Relaxed structures: TaNbAu3

In TaNbAu3, every Au atom was replaced by Pd, Ag or Pt. Each began in the structure of TaNbAu3, and the atoms and the lattice relaxed within its symmetry.

TaNbAu3 (Cmcm), relaxed in r2SCAN-L (VASP):
{"group": "Cmcm", "cell": {"a": 4.132, "b": 20.785, "c": 4.13}, "sites": [["Au", "4c", 0, 0.0532, 0.75], ["Au", "4c", 0, 0.25, 0.75], ["Au", "4c", 0, 0.4466, 0.75], ["Nb", "4c", 0, 0.1501, 0.25], ["Ta", "4c", 0, 0.3498, 0.25]]}

TaNbAu3 (Cmcm), relaxed in r2SCAN+D3(BJ) (our DFT code):
{"group": "Cmcm", "cell": {"a": 4.09, "b": 20.507, "c": 4.087}, "sites": [["Au", "4c", 0, 0.0526, 0.75], ["Au", "4c", 0, 0.25, 0.75], ["Au", "4c", 0, 0.4473, 0.75], ["Nb", "4c", 0, 0.1497, 0.25], ["Ta", "4c", 0, 0.3502, 0.25]]}

TaNbAu3 (Cmcm), relaxed in HSE12s (our DFT code):
{"group": "Cmcm", "cell": {"a": 4.1, "b": 20.657, "c": 4.097}, "sites": [["Au", "4c", 0, 0.0526, 0.75], ["Au", "4c", 0, 0.25, 0.75], ["Au", "4c", 0, 0.4474, 0.75], ["Nb", "4c", 0, 0.1499, 0.25], ["Ta", "4c", 0, 0.35, 0.25]]}

TaNbAu3 (Cmcm), relaxed in WC (SIESTA):
{"group": "Cmcm", "cell": {"a": 4.098, "b": 20.447, "c": 4.097}, "sites": [["Au", "4c", 0, 0.0522, 0.75], ["Au", "4c", 0, 0.25, 0.75], ["Au", "4c", 0, 0.4476, 0.75], ["Nb", "4c", 0, 0.1498, 0.25], ["Ta", "4c", 0, 0.3503, 0.25]]}

TaNbPd3 (Cmcm), relaxed in PBEsol (our DFT code):
{"group": "Cmcm", "cell": {"a": 3.964, "b": 19.777, "c": 3.966}, "sites": [["Nb", "4c", 0, 0.3517, 0.25], ["Pd", "4c", 0, 0.0508, 0.75], ["Pd", "4c", 0, 0.25, 0.75], ["Pd", "4c", 0, 0.4493, 0.75], ["Ta", "4c", 0, 0.1474, 0.25]]}

TaNbPd3 (Cmcm), relaxed in HSE12s (our DFT code):
{"group": "Cmcm", "cell": {"a": 3.986, "b": 19.85, "c": 3.988}, "sites": [["Nb", "4c", 0, 0.3511, 0.25], ["Pd", "4c", 0, 0.0517, 0.75], ["Pd", "4c", 0, 0.2499, 0.75], ["Pd", "4c", 0, 0.4483, 0.75], ["Ta", "4c", 0, 0.1474, 0.25]]}

TaNbAg3 (Cmcm), relaxed in PBEsol (our DFT code):
{"group": "Cmcm", "cell": {"a": 3.961, "b": 21.449, "c": 3.954}, "sites": [["Ag", "4c", 0, 0.0492, 0.75], ["Ag", "4c", 0, 0.25, 0.75], ["Ag", "4c", 0, 0.4506, 0.75], ["Nb", "4c", 0, 0.1491, 0.25], ["Ta", "4c", 0, 0.3505, 0.25]]}

TaNbAg3 (Cmcm), relaxed in HSE12s (our DFT code):
{"group": "Cmcm", "cell": {"a": 3.991, "b": 21.789, "c": 4.015}, "sites": [["Ag", "4c", 0, 0.0497, 0.75], ["Ag", "4c", 0, 0.2501, 0.75], ["Ag", "4c", 0, 0.4504, 0.75], ["Nb", "4c", 0, 0.35, 0.25], ["Ta", "4c", 0, 0.1509, 0.25]]}

TaNbPt3 (Cmcm), relaxed in PBEsol (our DFT code):
{"group": "Cmcm", "cell": {"a": 3.957, "b": 20.082, "c": 3.958}, "sites": [["Nb", "4c", 0, 0.3511, 0.25], ["Pt", "4c", 0, 0.0527, 0.75], ["Pt", "4c", 0, 0.25, 0.75], ["Pt", "4c", 0, 0.4476, 0.75], ["Ta", "4c", 0, 0.1482, 0.25]]}

TaNbPt3 (Cmcm), relaxed in r2SCAN-L (VASP):
{"group": "Cmcm", "cell": {"a": 4.011, "b": 20.287, "c": 4.011}, "sites": [["Nb", "4c", 0, 0.3508, 0.25], ["Pt", "4c", 0, 0.0533, 0.75], ["Pt", "4c", 0, 0.2499, 0.75], ["Pt", "4c", 0, 0.4469, 0.75], ["Ta", "4c", 0, 0.1482, 0.25]]}

TaNbPt3 (Cmcm), relaxed in r2SCAN+D3(BJ) (our DFT code):
{"group": "Cmcm", "cell": {"a": 3.96, "b": 20.136, "c": 3.961}, "sites": [["Nb", "4c", 0, 0.1491, 0.25], ["Pt", "4c", 0, 0.0525, 0.75], ["Pt", "4c", 0, 0.2501, 0.75], ["Pt", "4c", 0, 0.4472, 0.75], ["Ta", "4c", 0, 0.3519, 0.25]]}

TaNbPt3 (Cmcm), relaxed in HSE06 (our DFT code):
{"group": "Cmcm", "cell": {"a": 3.962, "b": 20.199, "c": 3.964}, "sites": [["Nb", "4c", 0, 0.3507, 0.25], ["Pt", "4c", 0, 0.053, 0.75], ["Pt", "4c", 0, 0.2499, 0.75], ["Pt", "4c", 0, 0.4472, 0.75], ["Ta", "4c", 0, 0.148, 0.25]]}

TaNbPt3 (Cmcm), relaxed in HSE12s (our DFT code):
{"group": "Cmcm", "cell": {"a": 3.956, "b": 20.182, "c": 3.958}, "sites": [["Nb", "4c", 0, 0.3507, 0.25], ["Pt", "4c", 0, 0.053, 0.75], ["Pt", "4c", 0, 0.2499, 0.75], ["Pt", "4c", 0, 0.4471, 0.75], ["Ta", "4c", 0, 0.1479, 0.25]]}

TaNbPt3 (Cmcm), relaxed in WC (SIESTA):
{"group": "Cmcm", "cell": {"a": 3.971, "b": 20.097, "c": 3.972}, "sites": [["Nb", "4c", 0, 0.3511, 0.25], ["Pt", "4c", 0, 0.0526, 0.75], ["Pt", "4c", 0, 0.2499, 0.75], ["Pt", "4c", 0, 0.4477, 0.75], ["Ta", "4c", 0, 0.1482, 0.25]]}

TaNbPd3 (Cmcm), held on the lattice of TaNbAu3, relaxed in r2SCAN (our DFT code):
{"group": "Cmcm", "cell": {"a": 4.112, "b": 20.612, "c": 4.109}, "sites": [["Nb", "4c", 0, 0.1497, 0.25], ["Pd", "4c", 0, 0.0542, 0.75], ["Pd", "4c", 0, 0.2502, 0.75], ["Pd", "4c", 0, 0.4457, 0.75], ["Ta", "4c", 0, 0.3518, 0.25]]}

TaNbPd3 (Cmcm), held on the lattice of TaNbAu3, relaxed in PBEsol (our DFT code):
{"group": "Cmcm", "cell": {"a": 4.083, "b": 20.414, "c": 4.081}, "sites": [["Nb", "4c", 0, 0.149, 0.25], ["Pd", "4c", 0, 0.0531, 0.75], ["Pd", "4c", 0, 0.2501, 0.75], ["Pd", "4c", 0, 0.4468, 0.75], ["Ta", "4c", 0, 0.3524, 0.25]]}

TaNbPd3 (Cmcm), held on the lattice of TaNbAu3, relaxed in HSE12s (our DFT code):
{"group": "Cmcm", "cell": {"a": 4.1, "b": 20.657, "c": 4.097}, "sites": [["Nb", "4c", 0, 0.1508, 0.25], ["Pd", "4c", 0, 0.0558, 0.75], ["Pd", "4c", 0, 0.2502, 0.75], ["Pd", "4c", 0, 0.4441, 0.75], ["Ta", "4c", 0, 0.3514, 0.25]]}
